Relaxed structures: Al2O3

One point defect at a time was put into Al2O3: O vacancy (site 1 of 3); O vacancy (site 3 of 3); Al vacancy (4-fold site). The perfect cell has 30 atoms. Its lattice was held, and the atoms relaxed.

A neutral O vacancy (site 1 of 3) in Al2O3 (C2/m), 30-atom cell, relaxed in PBEsol (VASP):
29
Lattice="-1.3684 -2.921 5.4684 -4.5362 -1.4605 -5.4662 5.9046 -4.3815 -0.0022" pbc="T T T"
O 0.944 -4.409 -4.077
Al -3.118 -2.915 -3.722
O -1.272 -2.915 -3.085
O -3.265 -4.379 -2.37
O 2.652 -5.827 -2.341
Al -1.419 -4.382 -1.758
Al -1.424 -1.469 -1.712
O 0.415 -7.312 -1.395
O 0.412 -4.377 -1.402
Al 1.341 -5.84 -1.108
Al -4.535 -4.381 -1.094
Al 1.351 -2.921 -1.103
O -1.748 -5.836 -0.61
O -1.753 -2.937 -0.588
O 1.747 -5.85 0.611
O -4.128 -4.378 0.621
O 1.758 -2.917 0.607
Al 4.492 -4.387 0.905
Al -1.351 -5.856 1.113
Al -1.348 -2.913 1.133
O -0.412 -4.387 1.421
O -0.418 -1.438 1.403
Al 1.436 -4.38 1.739
Al 1.407 -7.311 1.752
O 3.27 -4.384 2.345
O -2.638 -2.92 2.423
O 1.28 -5.859 3.117
Al 3.13 -5.809 3.696
O -0.953 -4.374 4.081

A neutral Al vacancy (4-fold site) in Al2O3 (C2/m), 30-atom cell, spin-polarized, relaxed in PBEsol (VASP):
29
Lattice="-1.3684 -2.921 5.4684 -4.5362 -1.4605 -5.4662 5.9046 -4.3815 -0.0022" pbc="T T T"
O 0.951 -4.387 -4.048
Al -3.066 -2.951 -3.713
O -1.267 -2.912 -3.115
O 2.628 -5.88 -2.352
O -3.242 -4.375 -2.355
Al -1.423 -1.411 -1.777
Al -1.409 -4.405 -1.732
O 0.41 -7.295 -1.456
O 0.402 -4.369 -1.381
Al -4.58 -4.382 -1.165
Al 1.339 -5.839 -1.116
Al 1.35 -2.921 -1.077
O -1.853 -2.904 -0.7
O -1.732 -5.847 -0.598
O 4.146 -4.386 -0.569
O 1.705 -5.825 0.608
O -4.22 -4.403 0.579
O 1.823 -2.93 0.611
Al -1.342 -5.808 1.118
Al 4.55 -4.423 1.136
O -0.325 -4.402 1.395
O -0.303 -1.425 1.361
Al 1.445 -7.297 1.742
Al 1.456 -4.366 1.767
O 3.267 -4.388 2.39
O -2.741 -2.912 2.47
O 1.253 -5.818 3.127
Al 3.091 -5.868 3.719
O -0.96 -4.398 4.017
